Relaxed structures: YLuSi2O7

A uniaxial stress strained YLuSi2O7 along [010]. Positive strain is tensile. Indices refer to the conventional cell of the ordered crystal (C2). The atoms and the rest of the lattice relaxed, so that the only stress is the imposed one.

YLuSi2O7 (C2), +0.75% uniaxial strain along [010], relaxed in PBEsol (VASP):
{"group": "C2", "cell": {"a": 6.772, "b": 8.918, "c": 4.713, "beta": 102.08}, "sites": [["Lu", "2a", 0, 0.6887, 0], ["O", "2b", 0, 0.0163, 0.5], ["O", "4c", 0.1143, 0.4991, 0.283], ["O", "4c", 0.2272, 0.8466, 0.2211], ["O", "4c", 0.2441, 0.1494, 0.2147], ["Si", "4c", 0.2202, 0.0005, 0.4102], ["Y", "2a", 0, 0.3038, 0]]}

YLuSi2O7 (C2), +1.5% uniaxial strain along [010], relaxed in PBEsol (VASP):
{"group": "C2", "cell": {"a": 6.763, "b": 8.984, "c": 4.7, "beta": 102.28}, "sites": [["Lu", "2a", 0, 0.6881, 0], ["O", "2b", 0, 0.0159, 0.5], ["O", "4c", 0.1138, 0.4993, 0.2835], ["O", "4c", 0.2265, 0.8472, 0.22], ["O", "4c", 0.2428, 0.1487, 0.2129], ["Si", "4c", 0.2197, 0.0005, 0.4084], ["Y", "2a", 0, 0.3048, 0]]}

YLuSi2O7 (C2), +2.25% uniaxial strain along [010], relaxed in PBEsol (VASP):
{"group": "C2", "cell": {"a": 6.755, "b": 9.05, "c": 4.686, "beta": 102.48}, "sites": [["Lu", "2a", 0, 0.6874, 0], ["O", "2b", 0, 0.0154, 0.5], ["O", "4c", 0.1133, 0.4995, 0.284], ["O", "4c", 0.2258, 0.8477, 0.2188], ["O", "4c", 0.2416, 0.148, 0.2112], ["Si", "4c", 0.2191, 0.0004, 0.4066], ["Y", "2a", 0, 0.3058, 0]]}

YLuSi2O7 (C2), +2.25% uniaxial strain along [010], other dimensions held, relaxed in PBEsol (VASP):
{"group": "C2", "cell": {"a": 6.78, "b": 9.05, "c": 4.726, "beta": 101.88}, "sites": [["Lu", "2a", 0, 0.6876, 0], ["O", "2b", 0, 0.0148, 0.5], ["O", "4c", 0.1148, 0.4996, 0.2849], ["O", "4c", 0.226, 0.8478, 0.2195], ["O", "4c", 0.2417, 0.148, 0.2121], ["Si", "4c", 0.2196, 0.0004, 0.4081], ["Y", "2a", 0, 0.3058, 0]]}
